Computed properties of Mg4CuIn (C2/c)

The starting structure is a calculated one from the Alexandria database (agm005805623).

Method
The geometry is from r2SCAN (our DFT code, 500 eV cutoff) under symmetry constraints. Single-point runs followed with GAM (VASP). Values from PBEsol (our DFT code) and the machine-learned potential MACE-MPA-0 follow a separate relaxation.

Computing times, on virtual CPUs of a shared Intel Xeon server
Method | k-points | One run
r2SCAN (our DFT code) | 5×5×7 | 1.7 min on 2 CPUs
r2SCAN (VASP) | 5×5×7 | not given
PBEsol (our DFT code) | 5×5×7 | 1.8 min on 1 CPU
GAM (VASP) | 5×5×7 | not given
r2SCAN+SOC (our DFT code) | 5×5×7 | 1.9 min on 4 CPUs
HSE06 (our DFT code) | 5×5×7 | 1.7 min on 8 CPUs
MACE-MPA-0 | n/a | under 1 s on 1 CPU
One run is the wall time to compute the 12-atom cell from scratch, at fixed geometry with those k-points, plus any analysis of its bands, orbitals and charges, which differs between methods.

GAM is a nonseparable gradient functional of the Minnesota family, made for molecules, including those with transition metals. The density of states is a broadened average over interpolated bands, and can be 20% or more from the value at the Fermi level itself.

Structure
The crystal is monoclinic (C2/c). Its primitive cell in POSCAR format:
Mg4CuIn
1.0
3.9956 -6.2079 -0.0092
3.9956 6.2079 -0.0092
-1.7521 0 5.0124
Mg Cu In
8 2 2
Direct
0.9348 0.2831 0.0586
0.0652 0.7169 0.9414
0.7169 0.0652 0.4414
0.2831 0.9348 0.5586
0.7974 0.6298 0.3554
0.2026 0.3702 0.6446
0.3702 0.2026 0.1446
0.6298 0.7974 0.8554
0.9982 0.0018 0.25
0.0018 0.9982 0.75
0.3766 0.6234 0.25
0.6234 0.3766 0.75

Properties
Property | r2SCAN | PBEsol | MACE-MPA-0 | GAM
Formation energy (eV/atom) | −0.084 | −0.079 | −0.074 | n/a
Volume per atom (Å³) | 20.70 | 20.50 | 21.29 | n/a
Bulk modulus (GPa) | n/a | 46 | 39 | n/a
Density of states within 0.4 eV of E_F (states/eV per atom) | 0.35 | 0.38 | n/a | 0.39
Highest phonon at Γ (cm⁻¹) | n/a | 283 | 252 | n/a

It has no band gap in r2SCAN. It has none in HSE06 either.

Stability
At 0 K, PBEsol finds no imaginary vibration at the zone centre.